Relaxed structures: MoPt2Si3

A uniaxial stress strained MoPt2Si3 along [100]. Positive strain is tensile. The atoms and the rest of the lattice relaxed, so that the only stress is the imposed one.

MoPt2Si3 (Pmc21), +1% uniaxial strain along [100], relaxed in r2SCAN (VASP):
{"group": "Pmc2_1", "cell": {"a": 3.527, "b": 9.172, "c": 5.487}, "sites": [["Mo", "2a", 0, 0.3955, 0.5], ["Pt", "2a", 0, 0.2847, 0.0006], ["Pt", "2b", 0.5, 0.0293, 0.9996], ["Si", "2a", 0, 0.126, 0.3455], ["Si", "2b", 0.5, 0.2226, 0.6846], ["Si", "2b", 0.5, 0.4337, 0.1711]]}

MoPt2Si3 (Pmc21), +1% uniaxial strain along [100], relaxed in PBEsol (VASP):
{"group": "Pmc2_1", "cell": {"a": 3.525, "b": 9.109, "c": 5.452}, "sites": [["Mo", "2a", 0, 0.3955, 0.499], ["Pt", "2a", 0, 0.2857, 0.9985], ["Pt", "2b", 0.5, 0.032, 0.0043], ["Si", "2a", 0, 0.1244, 0.3444], ["Si", "2b", 0.5, 0.2232, 0.6837], ["Si", "2b", 0.5, 0.4343, 0.1714]]}

MoPt2Si3 (Pmc21), +2% uniaxial strain along [100], relaxed in r2SCAN (VASP):
{"group": "Pmc2_1", "cell": {"a": 3.562, "b": 9.14, "c": 5.474}, "sites": [["Mo", "2a", 0, 0.3959, 0.4998], ["Pt", "2a", 0, 0.2845, 0.0005], ["Pt", "2b", 0.5, 0.0294, 0.9996], ["Si", "2a", 0, 0.1252, 0.3463], ["Si", "2b", 0.5, 0.2233, 0.6848], ["Si", "2b", 0.5, 0.4329, 0.1704]]}

MoPt2Si3 (Pmc21), +2% uniaxial strain along [100], relaxed in PBEsol (VASP):
{"group": "Pmc2_1", "cell": {"a": 3.56, "b": 9.076, "c": 5.438}, "sites": [["Mo", "2a", 0, 0.3959, 0.4987], ["Pt", "2a", 0, 0.2854, 0.9984], ["Pt", "2b", 0.5, 0.0321, 0.0045], ["Si", "2a", 0, 0.1235, 0.3452], ["Si", "2b", 0.5, 0.2239, 0.6839], ["Si", "2b", 0.5, 0.4334, 0.1706]]}

MoPt2Si3 (Pmc21), +3% uniaxial strain along [100], relaxed in r2SCAN (VASP):
{"group": "Pmc2_1", "cell": {"a": 3.597, "b": 9.107, "c": 5.461}, "sites": [["Mo", "2a", 0, 0.3962, 0.4996], ["Pt", "2a", 0, 0.2843, 0.0003], ["Pt", "2b", 0.5, 0.0295, 0.9996], ["Si", "2a", 0, 0.1244, 0.347], ["Si", "2b", 0.5, 0.2239, 0.685], ["Si", "2b", 0.5, 0.4322, 0.1697]]}

MoPt2Si3 (Pmc21), +3% uniaxial strain along [100], relaxed in PBEsol (VASP):
{"group": "Pmc2_1", "cell": {"a": 3.595, "b": 9.044, "c": 5.425}, "sites": [["Mo", "2a", 0, 0.3963, 0.4986], ["Pt", "2a", 0, 0.2851, 0.9982], ["Pt", "2b", 0.5, 0.0321, 0.0043], ["Si", "2a", 0, 0.1226, 0.3462], ["Si", "2b", 0.5, 0.2247, 0.684], ["Si", "2b", 0.5, 0.4325, 0.17]]}

MoPt2Si3 (Pmc21), +3% uniaxial strain along [100], other dimensions held, relaxed in r2SCAN (VASP):
{"group": "Pmc2_1", "cell": {"a": 3.597, "b": 9.205, "c": 5.5}, "sites": [["Mo", "2a", 0, 0.396, 0.5004], ["Pt", "2a", 0, 0.2845, 0.0016], ["Pt", "2b", 0.5, 0.0283, 0.9966], ["Si", "2a", 0, 0.1254, 0.3462], ["Si", "2b", 0.5, 0.2236, 0.6863], ["Si", "2b", 0.5, 0.4324, 0.1701]]}

MoPt2Si3 (Pmc21), +3% uniaxial strain along [100], other dimensions held, relaxed in PBEsol (VASP):
{"group": "Pmc2_1", "cell": {"a": 3.595, "b": 9.143, "c": 5.467}, "sites": [["Mo", "2a", 0, 0.396, 0.4994], ["Pt", "2a", 0, 0.2855, 0.9995], ["Pt", "2b", 0.5, 0.0311, 0.0017], ["Si", "2a", 0, 0.1235, 0.3449], ["Si", "2b", 0.5, 0.2242, 0.6855], ["Si", "2b", 0.5, 0.4329, 0.1704]]}
